Relaxed structures: Ba2Ti6O13

In Ba2Ti6O13, one Ti atom in 12 (site 3 of 3) was replaced by Y, La or Lu. All runs used one cell of 42 atoms, in which the atoms and the lattice relaxed.

Ba2Ti6O13 (C2/m), relaxed in r2SCAN:
{"group": "C2/m", "cell": {"a": 14.976, "b": 3.95, "c": 9.091, "beta": 97.93}, "sites": [["Ba", "4i", 0.0514, 0.5, 0.78], ["O", "2a", 0, 0, 0], ["O", "4i", 0.0717, 0, 0.3029], ["O", "4i", 0.125, 0.5, 0.1137], ["O", "4i", 0.131, 0, 0.6228], ["O", "4i", 0.1737, 0, 0.9205], ["O", "4i", 0.199, 0.5, 0.4309], ["O", "4i", 0.2414, 0, 0.246], ["Ti", "4i", 0.1222, 0, 0.1008], ["Ti", "4i", 0.1689, 0, 0.4451], ["Ti", "4i", 0.2485, 0, 0.7777]]}

Ba2Ti6O13 (C2/m), relaxed in PBEsol:
{"group": "C2/m", "cell": {"a": 14.827, "b": 3.934, "c": 9.052, "beta": 97.82}, "sites": [["Ba", "4i", 0.0523, 0.5, 0.7826], ["O", "2a", 0, 0, 0], ["O", "4i", 0.0703, 0, 0.3031], ["O", "4i", 0.1246, 0.5, 0.114], ["O", "4i", 0.1307, 0, 0.6241], ["O", "4i", 0.1743, 0, 0.9212], ["O", "4i", 0.198, 0.5, 0.4321], ["O", "4i", 0.2427, 0, 0.2461], ["Ti", "4i", 0.1222, 0, 0.1014], ["Ti", "4i", 0.1686, 0, 0.4446], ["Ti", "4i", 0.2483, 0, 0.7755]]}

Ba2Ti6O13 (C2/m), relaxed in HSE06:
{"group": "C2/m", "cell": {"a": 14.986, "b": 3.93, "c": 9.055, "beta": 98.0}, "sites": [["Ba", "4i", 0.0509, 0.5, 0.7812], ["O", "2a", 0, 0, 0], ["O", "4i", 0.0728, 0, 0.3026], ["O", "4i", 0.1244, 0.5, 0.112], ["O", "4i", 0.1305, 0, 0.6217], ["O", "4i", 0.1735, 0, 0.9204], ["O", "4i", 0.2001, 0.5, 0.4298], ["O", "4i", 0.2412, 0, 0.2468], ["Ti", "4i", 0.1226, 0, 0.1014], ["Ti", "4i", 0.1689, 0, 0.4463], ["Ti", "4i", 0.2497, 0, 0.78]]}

Ba2Ti6O13 (C2/m), relaxed in HSE12:
{"group": "C2/m", "cell": {"a": 14.964, "b": 3.921, "c": 9.035, "beta": 98.0}, "sites": [["Ba", "4i", 0.051, 0.5, 0.7814], ["O", "2a", 0, 0, 0], ["O", "4i", 0.073, 0, 0.3026], ["O", "4i", 0.1243, 0.5, 0.1117], ["O", "4i", 0.1307, 0, 0.6218], ["O", "4i", 0.1736, 0, 0.9206], ["O", "4i", 0.2002, 0.5, 0.4298], ["O", "4i", 0.2412, 0, 0.2469], ["Ti", "4i", 0.1225, 0, 0.1014], ["Ti", "4i", 0.169, 0, 0.4463], ["Ti", "4i", 0.2498, 0, 0.7802]]}

Y substituting for Ti (site 3 of 3) in Ba2Ti6O13 (C2/m), 1 in 12, relaxed in r2SCAN:
42
Lattice="-7.6888 1.9822 0.0178 -0.0019 7.9212 0.0031 1.3354 -3.9645 -9.0023" pbc="T T T"
O -6.326 -1.906 -8.98
O 1.156 -0.086 -8.736
O -1.57 0.103 -8.389
O -1.458 3.88 -8.33
Ti -4.539 -1.984 -8.051
Ti -4.681 1.986 -8.024
O -4.606 3.947 -7.962
O -4.552 0.013 -7.93
Ti -2.78 -0.027 -7.034
Ba 0.254 1.984 -6.99
Ti -2.784 3.984 -7.041
Ba 0.259 -2.007 -6.925
O -2.881 -1.978 -6.831
O -3.073 1.977 -6.803
O -5.565 5.937 -6.306
O -5.668 1.98 -6.154
O -1.203 0.025 -5.643
O -1.191 3.935 -5.611
O -3.819 -0.005 -5.114
O -3.808 3.962 -5.13
Ti -4.287 1.981 -5.004
Ti -4.3 5.937 -4.987
Ti -1.995 0.013 -4.024
Ti -1.984 3.945 -4
O -2.455 1.979 -3.91
O -2.479 5.94 -3.929
O -5.256 5.935 -3.505
O -5.072 1.979 -3.358
O -0.681 0.016 -2.751
O -0.686 3.943 -2.69
O -3.225 0.11 -2.203
O -3.249 3.847 -2.212
Ti -3.606 1.977 -1.99
Ba -6.66 3.928 -2.041
Ba -6.691 7.957 -2.028
Y -3.666 5.942 -1.86
O -1.823 1.979 -1.009
O -1.6 5.944 -0.967
Ti -1.589 7.942 -0.857
Ti -1.625 3.94 -0.842
O -4.917 1.972 -0.725
O -5.443 5.947 -0.738

Y substituting for Ti (site 3 of 3) in Ba2Ti6O13 (C2/m), 1 in 12, relaxed in PBEsol:
42
Lattice="-7.6275 1.9747 0.0098 -0.003 7.887 0.0032 1.316 -3.9477 -8.9539" pbc="T T T"
O -6.275 -1.904 -8.937
O 1.131 -0.078 -8.674
O -1.586 0.109 -8.369
O -1.461 3.862 -8.299
Ti -4.524 -1.971 -8.006
Ti -4.652 1.974 -7.972
O -4.548 0.01 -7.888
O -4.582 3.936 -7.914
Ti -2.769 -0.023 -6.994
Ba 0.24 1.974 -6.979
Ti -2.769 3.964 -6.993
Ba 0.243 -2 -6.915
O -2.855 -1.972 -6.8
O -3.038 1.971 -6.764
O -5.554 5.911 -6.269
O -5.641 1.972 -6.126
O -1.193 0.022 -5.636
O -1.186 3.918 -5.602
O -3.801 -0.004 -5.087
O -3.791 3.944 -5.099
Ti -4.26 1.973 -4.974
Ti -4.276 5.912 -4.963
Ti -1.975 0.008 -4.009
Ti -1.968 3.931 -3.981
O -2.429 1.97 -3.897
O -2.451 5.915 -3.913
O -5.224 5.909 -3.477
O -5.049 1.97 -3.333
O -0.659 0.016 -2.742
O -0.664 3.927 -2.678
O -3.2 0.105 -2.207
O -3.225 3.834 -2.22
Ti -3.574 1.968 -1.986
Ba -6.607 3.91 -2.017
Ba -6.636 7.926 -2.001
Y -3.638 5.915 -1.853
O -1.789 1.972 -1.006
O -1.574 5.918 -0.97
Ti -1.581 7.909 -0.865
Ti -1.612 3.926 -0.848
O -4.871 1.965 -0.714
O -5.413 5.922 -0.742

Y substituting for Ti (site 3 of 3) in Ba2Ti6O13 (C2/m), 1 in 12, relaxed in HSE06:
42
Lattice="-7.6836 1.9659 0.0233 0.0064 7.8885 0.0077 1.3358 -3.9519 -8.9882" pbc="T T T"
O -6.335 -1.904 -8.959
O 1.152 -0.115 -8.706
O -1.556 0.085 -8.353
O -1.448 3.864 -8.311
Ti -4.5 -2.016 -8.022
Ti -4.7 1.978 -8.02
O -4.627 3.896 -7.964
O -4.495 0.014 -7.909
Ti -2.767 -0.041 -7.018
Ba 0.251 1.978 -6.97
Ti -2.802 3.985 -7.045
Ba 0.278 -2.011 -6.897
O -2.855 -1.955 -6.803
O -3.097 1.954 -6.805
O -5.524 5.899 -6.291
O -5.659 1.965 -6.13
O -1.207 0.038 -5.618
O -1.166 3.917 -5.577
O -3.809 -0.006 -5.1
O -3.783 3.944 -5.133
Ti -4.283 1.966 -4.994
Ti -4.284 5.911 -4.961
Ti -1.993 0.016 -4.008
Ti -1.971 3.924 -4
O -2.457 1.97 -3.904
O -2.483 5.912 -3.916
O -5.241 5.905 -3.498
O -5.051 1.974 -3.356
O -0.683 0.009 -2.755
O -0.69 3.925 -2.687
O -3.212 0.104 -2.202
O -3.237 3.83 -2.196
Ti -3.596 1.965 -1.975
Ba -6.669 3.897 -2.016
Ba -6.7 7.918 -2.016
Y -3.663 5.916 -1.848
O -1.808 1.961 -1.026
O -1.594 5.917 -0.965
Ti -1.637 3.915 -0.845
Ti -1.587 7.905 -0.838
O -4.911 1.944 -0.732
O -5.444 5.915 -0.731

Y substituting for Ti (site 3 of 3) in Ba2Ti6O13 (C2/m), 1 in 12, relaxed in HSE12:
42
Lattice="-7.6773 1.9535 0.0211 0.0147 7.8706 0.0128 1.3269 -3.9475 -8.9584" pbc="T T T"
O -6.338 -1.911 -8.932
O 1.142 -0.138 -8.664
O -1.565 0.095 -8.334
O -1.448 3.839 -8.295
Ti -4.502 -2.042 -7.992
Ti -4.724 1.959 -7.993
O -4.474 -0.001 -7.879
O -4.646 3.867 -7.94
Ti -2.758 -0.034 -6.997
Ti -2.815 3.976 -7.031
Ba 0.275 -2.019 -6.87
Ba 0.249 1.972 -6.944
O -2.868 -1.938 -6.777
O -3.111 1.938 -6.782
O -5.514 5.874 -6.26
O -5.66 1.948 -6.104
O -1.22 0.038 -5.606
O -1.16 3.909 -5.554
O -3.808 -0.009 -5.08
O -3.773 3.933 -5.119
Ti -4.281 1.957 -4.976
Ti -4.275 5.899 -4.936
Ti -1.998 0.012 -3.99
Ti -1.971 3.914 -3.991
O -2.458 1.961 -3.892
O -2.478 5.895 -3.896
O -5.224 5.891 -3.475
O -5.043 1.967 -3.342
O -0.685 0.008 -2.751
O -0.692 3.91 -2.674
O -3.204 0.097 -2.203
O -3.233 3.818 -2.191
Ti -3.585 1.956 -1.963
Ba -6.653 3.875 -2.005
Ba -6.682 7.893 -2.016
Y -3.652 5.898 -1.817
O -1.797 1.948 -1.02
O -1.566 5.904 -0.962
Ti -1.633 3.897 -0.857
Ti -1.576 7.879 -0.831
O -4.9 1.925 -0.727
O -5.443 5.895 -0.723

La substituting for Ti (site 3 of 3) in Ba2Ti6O13 (C2/m), 1 in 12, relaxed in r2SCAN:
42
Lattice="-7.8149 1.9777 0.0101 0.0012 7.9154 0.0037 1.3454 -3.9617 -8.9231" pbc="T T T"
O -6.421 -1.871 -8.888
O -1.717 0.23 -8.456
O 1.014 -0.12 -8.445
O -1.548 3.771 -8.361
Ti -4.626 -1.973 -7.984
Ti -4.908 1.966 -7.898
O -4.686 3.936 -7.875
O -4.661 0.017 -7.841
Ti -2.836 -0.021 -7.032
Ti -2.835 3.979 -7.026
Ba 0.264 2.001 -6.921
O -2.914 -1.981 -6.832
Ba 0.266 -2.046 -6.804
O -3.21 1.98 -6.787
O -5.607 5.929 -6.226
O -5.775 1.978 -6.024
O -1.264 0.032 -5.66
O -1.252 3.914 -5.609
O -3.858 -0.009 -5.077
O -3.845 3.963 -5.089
Ti -4.319 1.984 -4.948
Ti -4.336 5.928 -4.899
Ti -2.053 -0.007 -4.021
Ti -2.031 3.959 -3.971
O -2.489 1.976 -3.903
O -2.48 5.935 -3.914
O -5.321 5.928 -3.451
O -5.102 1.979 -3.312
O -0.687 0.035 -2.756
O -0.683 3.913 -2.674
O -3.214 0.129 -2.225
O -3.237 3.827 -2.237
Ba -6.744 3.89 -2.158
Ba -6.785 7.97 -2.147
Ti -3.61 1.975 -1.94
La -3.775 5.943 -1.478
O -1.817 1.974 -0.964
Ti -1.527 0.023 -0.909
Ti -1.583 3.936 -0.862
O -1.412 5.934 -0.949
O -5.89 5.934 -0.75
O -4.979 1.968 -0.724

La substituting for Ti (site 3 of 3) in Ba2Ti6O13 (C2/m), 1 in 12, relaxed in PBEsol:
42
Lattice="-7.7483 1.9701 0.0001 0.0003 7.8813 0.003 1.3232 -3.9441 -8.8762" pbc="T T T"
O -6.371 -1.874 -8.847
O 0.985 -0.112 -8.39
O -1.731 0.234 -8.439
O -1.552 3.753 -8.337
Ti -4.614 -1.962 -7.944
O -4.656 0.01 -7.793
Ti -4.868 1.957 -7.846
O -4.668 3.928 -7.825
Ti -2.822 -0.015 -6.996
Ti -2.818 3.959 -6.985
Ba 0.254 1.995 -6.913
O -2.891 -1.973 -6.806
Ba 0.259 -2.038 -6.791
O -3.173 1.973 -6.748
O -5.593 5.904 -6.19
O -5.744 1.969 -5.996
O -1.254 0.032 -5.659
O -1.248 3.897 -5.607
O -3.839 -0.008 -5.054
O -3.827 3.946 -5.064
Ti -4.291 1.977 -4.916
Ti -4.308 5.904 -4.879
Ti -2.032 -0.01 -4.009
Ti -2.013 3.945 -3.955
O -2.463 1.968 -3.888
O -2.448 5.91 -3.903
O -5.283 5.902 -3.423
O -5.079 1.973 -3.286
O -0.665 0.035 -2.751
O -0.662 3.897 -2.667
O -3.19 0.125 -2.231
O -3.214 3.817 -2.243
Ba -6.688 3.873 -2.131
Ba -6.727 7.937 -2.126
Ti -3.573 1.968 -1.933
La -3.744 5.918 -1.485
O -1.781 1.968 -0.964
O -1.393 5.904 -0.955
Ti -1.524 0.024 -0.918
Ti -1.569 3.926 -0.865
O -4.933 1.961 -0.713
O -5.846 5.911 -0.749

La substituting for Ti (site 3 of 3) in Ba2Ti6O13 (C2/m), 1 in 12, relaxed in HSE06:
42
Lattice="-7.8161 1.9624 0.0164 0.0076 7.8792 0.0088 1.3484 -3.9484 -8.9061" pbc="T T T"
O -6.431 -1.86 -8.871
O 1.019 -0.129 -8.415
O -1.704 0.223 -8.419
O -1.537 3.745 -8.336
Ti -4.581 -1.991 -7.953
Ti -4.942 1.949 -7.9
O -4.682 3.879 -7.88
O -4.615 0.024 -7.83
Ti -2.838 -0.042 -7.017
Ti -2.858 3.983 -7.024
Ba 0.25 1.987 -6.901
O -2.876 -1.961 -6.805
Ba 0.283 -2.049 -6.777
O -3.239 1.961 -6.779
O -5.569 5.892 -6.209
O -5.771 1.958 -6.001
O -1.26 0.04 -5.621
O -1.22 3.895 -5.562
O -3.845 -0.014 -5.064
O -3.82 3.945 -5.088
Ti -4.316 1.967 -4.952
Ti -4.328 5.9 -4.869
Ti -2.049 -0.008 -4.003
Ti -2.022 3.93 -3.968
O -2.491 1.965 -3.895
O -2.494 5.905 -3.895
O -5.314 5.896 -3.442
O -5.083 1.97 -3.315
O -0.696 0.026 -2.747
O -0.696 3.897 -2.662
O -3.209 0.125 -2.22
O -3.234 3.804 -2.222
Ba -6.753 3.859 -2.148
Ba -6.796 7.93 -2.111
Ti -3.612 1.962 -1.937
La -3.772 5.913 -1.465
O -1.819 1.956 -0.957
Ti -1.607 3.913 -0.866
O -1.412 5.912 -0.931
Ti -1.525 7.9 -0.878
O -5.892 5.889 -0.751
O -4.969 1.947 -0.732

La substituting for Ti (site 3 of 3) in Ba2Ti6O13 (C2/m), 1 in 12, relaxed in HSE12:
42
Lattice="-7.8071 1.9478 0.018 0.0181 7.862 0.0148 1.3423 -3.9447 -8.888" pbc="T T T"
O -6.428 -1.865 -8.854
O 1.02 -0.15 -8.393
O -1.696 0.219 -8.39
O -1.53 3.724 -8.322
Ti -4.576 -2.023 -7.933
Ti -4.952 1.929 -7.886
O -4.699 3.845 -7.869
O -4.574 0.008 -7.808
Ti -2.822 -0.039 -6.994
Ti -2.867 3.974 -7.014
Ba 0.252 1.978 -6.883
Ba 0.276 -2.057 -6.758
O -2.88 -1.942 -6.786
O -3.239 1.941 -6.764
O -5.553 5.867 -6.19
O -5.764 1.939 -5.984
O -1.268 0.044 -5.608
O -1.208 3.886 -5.541
O -3.806 3.933 -5.081
O -3.841 -0.018 -5.046
Ti -4.309 1.955 -4.943
Ti -4.314 5.886 -4.853
Ti -2.05 -0.012 -3.984
Ti -2.017 3.917 -3.962
O -2.488 1.956 -3.886
O -2.486 5.888 -3.88
O -5.296 5.88 -3.428
O -5.071 1.962 -3.307
O -0.697 0.022 -2.74
O -0.695 3.883 -2.65
O -3.201 0.12 -2.219
O -3.229 3.79 -2.212
Ba -6.737 3.835 -2.141
Ba -6.775 7.902 -2.104
Ti -3.606 1.953 -1.932
La -3.761 5.896 -1.445
O -1.826 1.943 -0.949
Ti -1.6 3.899 -0.872
O -1.396 5.899 -0.918
Ti -1.514 7.876 -0.863
O -4.958 1.925 -0.73
O -5.885 5.859 -0.747

Lu substituting for Ti (site 3 of 3) in Ba2Ti6O13 (C2/m), 1 in 12, relaxed in r2SCAN:
42
Lattice="-7.6351 1.9802 0.0265 -0.0005 7.9189 0.0009 1.3361 -3.9605 -9.0393" pbc="T T T"
O 1.211 -0.07 -8.859
O -1.484 0.04 -8.345
O -1.411 3.926 -8.318
Ti -4.494 -1.988 -8.086
Ti -4.589 1.992 -8.083
O -4.492 0.012 -7.971
O -4.559 3.949 -8.007
Ti -2.756 3.983 -7.05
Ba 0.26 -1.99 -6.968
Ti -2.749 -0.028 -7.033
Ba 0.255 1.982 -7.017
O -2.864 -1.976 -6.831
O -3.006 1.974 -6.822
O -5.536 5.936 -6.344
O -5.613 1.982 -6.211
O -1.172 0.026 -5.63
O -1.16 3.936 -5.611
O -3.796 -0.002 -5.133
O -3.787 3.96 -5.149
Ti -4.264 1.981 -5.032
Ti -4.278 5.937 -5.026
Ti -1.97 0.018 -4.023
Ti -1.961 3.943 -4.014
O -2.439 1.981 -3.912
O -2.462 5.939 -3.948
O -5.223 5.935 -3.528
O -5.054 1.979 -3.383
O -0.679 0.003 -2.741
O -0.686 3.956 -2.695
O -3.233 0.099 -2.196
O -3.255 3.86 -2.195
Ti -3.6 1.977 -2.016
Ba -6.617 3.939 -2.007
Lu -3.632 5.942 -1.978
Ba -6.64 7.943 -1.996
O -1.837 1.979 -1.022
O -1.682 5.94 -0.955
Ti -1.64 3.944 -0.83
Ti -1.611 7.936 -0.84
O -4.888 1.97 -0.731
O -5.278 5.943 -0.734
O -7.615 2.043 0.018

Lu substituting for Ti (site 3 of 3) in Ba2Ti6O13 (C2/m), 1 in 12, relaxed in PBEsol:
42
Lattice="-7.572 1.9731 0.0193 -0.0014 7.8868 0.0006 1.3172 -3.9444 -8.9934" pbc="T T T"
O 1.189 -0.062 -8.8
O -1.496 0.044 -8.324
O -1.415 3.909 -8.289
Ti -4.478 -1.975 -8.042
Ti -4.561 1.98 -8.033
O -4.532 3.938 -7.962
O -4.486 0.009 -7.931
Ba 0.241 -1.981 -6.959
Ti -2.738 -0.024 -6.991
Ba 0.24 1.973 -7.007
Ti -2.74 3.964 -7.001
O -2.836 -1.97 -6.802
O -2.968 1.969 -6.786
O -5.523 5.912 -6.311
O -5.585 1.975 -6.185
O -1.16 0.024 -5.623
O -1.154 3.921 -5.604
O -3.777 -0.001 -5.105
O -3.769 3.943 -5.118
Ti -4.234 1.973 -5.004
Ti -4.253 5.913 -5.004
Ti -1.95 0.014 -4.008
Ti -1.943 3.93 -3.995
O -2.41 1.972 -3.901
O -2.431 5.915 -3.938
O -5.193 5.912 -3.504
O -5.028 1.971 -3.36
O -0.655 0.003 -2.732
O -0.663 3.941 -2.684
O -3.207 0.097 -2.2
O -3.229 3.847 -2.204
Ti -3.568 1.97 -2.013
Ba -6.564 3.923 -1.982
Lu -3.603 5.918 -1.973
Ba -6.584 7.914 -1.966
O -1.8 1.972 -1.022
O -1.653 5.917 -0.957
Ti -1.628 3.929 -0.835
Ti -1.602 7.905 -0.848
O -4.842 1.965 -0.72
O -5.246 5.918 -0.736
O -7.544 2.03 0.015

Lu substituting for Ti (site 3 of 3) in Ba2Ti6O13 (C2/m), 1 in 12, relaxed in HSE06:
42
Lattice="-7.6431 1.9647 0.0326 0.0074 7.8875 0.0058 1.3397 -3.9492 -9.0236" pbc="T T T"
O 1.203 -0.112 -8.815
O -1.48 0.034 -8.317
O -1.407 3.904 -8.299
Ti -4.46 -2.018 -8.054
Ti -4.615 1.984 -8.069
O -4.587 3.899 -8.004
O -4.438 0.012 -7.946
Ti -2.775 3.982 -7.056
Ti -2.734 -0.041 -7.016
Ba 0.255 1.979 -6.993
Ba 0.272 -1.996 -6.939
O -2.838 -1.954 -6.808
O -3.039 1.953 -6.824
O -5.498 5.901 -6.327
O -5.614 1.966 -6.181
O -1.181 0.04 -5.609
O -1.141 3.917 -5.58
O -3.789 -0.003 -5.116
O -3.767 3.941 -5.149
Ti -4.263 1.968 -5.02
Ti -4.265 5.912 -4.998
Ti -1.974 0.021 -4.008
Ti -1.951 3.923 -4.01
O -2.446 1.971 -3.905
O -2.468 5.911 -3.932
O -5.216 5.906 -3.523
O -5.039 1.974 -3.38
O -0.68 0.002 -2.75
O -0.688 3.934 -2.693
O -3.218 0.097 -2.193
O -3.242 3.838 -2.175
Ti -3.6 1.965 -2.001
Ba -6.642 3.909 -1.987
Ba -6.668 7.908 -1.993
Lu -3.641 5.916 -1.948
O -1.835 1.962 -1.033
O -1.667 5.914 -0.956
Ti -1.645 3.918 -0.826
Ti -1.602 7.902 -0.823
O -4.894 1.941 -0.74
O -5.316 5.917 -0.727
O -7.635 2.039 0.026

Lu substituting for Ti (site 3 of 3) in Ba2Ti6O13 (C2/m), 1 in 12, relaxed in HSE12:
42
Lattice="-7.6349 1.9535 0.0304 0.0146 7.8701 0.0102 1.3312 -3.9442 -9.001" pbc="T T T"
O 1.194 -0.136 -8.781
O -1.485 0.036 -8.299
O -1.406 3.887 -8.286
Ti -4.46 -2.044 -8.03
Ti -4.633 1.969 -8.047
O -4.607 3.871 -7.987
O -4.415 0.001 -7.918
Ti -2.724 -0.035 -6.998
Ba 0.253 1.974 -6.973
Ti -2.786 3.975 -7.046
Ba 0.271 -2.003 -6.917
O -2.85 -1.939 -6.785
O -3.049 1.938 -6.807
O -5.488 5.876 -6.303
O -5.611 1.954 -6.16
O -1.192 0.04 -5.6
O -1.136 3.91 -5.564
O -3.789 -0.004 -5.1
O -3.758 3.93 -5.14
Ti -4.261 1.959 -5.004
Ti -4.256 5.899 -4.978
Ti -1.977 0.018 -3.993
Ti -1.948 3.913 -4.004
O -2.446 1.964 -3.897
O -2.465 5.896 -3.918
O -5.201 5.892 -3.506
O -5.03 1.97 -3.368
O -0.679 0 -2.751
O -0.687 3.921 -2.687
O -3.208 0.092 -2.197
O -3.234 3.826 -2.171
Ti -3.589 1.958 -1.989
Ba -6.63 3.889 -1.977
Ba -6.654 7.884 -1.992
Lu -3.633 5.9 -1.926
O -1.82 1.95 -1.042
O -1.644 5.9 -0.959
Ti -1.64 3.902 -0.836
Ti -1.593 7.879 -0.816
O -4.883 1.924 -0.737
O -5.314 5.899 -0.719
O -7.628 2.027 0.026
